Ti3Se4Te2 (P-3m1)

Ti3Se4Te2 was derived from Ti3S4Te2 (P3m1; itself made from TiS2 by substitution) by replacing S by Se.

Method
The geometry is from PBE+D3(BJ) (420 eV cutoff) under symmetry constraints. Single-point runs followed with r2SCAN.

Computing times, on virtual CPUs of a shared Intel Xeon (Granite Rapids) server
Method | k-points | One run
PBE+D3(BJ) | 11×11×2 | 80 s on 1 CPU
r2SCAN | 11×11×2 | 54 s on 1 CPU
One run is the wall time to compute the 9-atom cell from scratch, at fixed geometry with those k-points, plus any analysis of its bands, orbitals and charges, which differs between methods.

The density of states is a broadened average over interpolated bands, and can be 20% or more from the value at the Fermi level itself.

Properties
Property | PBE+D3(BJ) | r2SCAN
Formation energy (eV/atom) | −0.977 | n/a
Volume per atom (Å³) | 21.97 | n/a
Density of states at E_F (states/eV per atom) | 0.40 | 0.33

It has no band gap in PBE+D3(BJ), and the states at the Fermi level are mainly Ti d.

Structure
The crystal is trigonal (P-3m1). Its primitive cell in extended XYZ format, in Å:
9
Lattice="3.5423 0 0 -1.7712 3.0677 0 0 0 18.1943" pbc="T T T"
Se 0 2.045 1.402
Se 0 2.045 13.785
Se 1.771 1.023 10.727
Se 1.771 1.023 16.539
Ti 0 0 18.062
Ti 0 0 6.065
Ti 0 0 12.261
Te 0 2.045 7.874
Te 1.771 1.023 4.255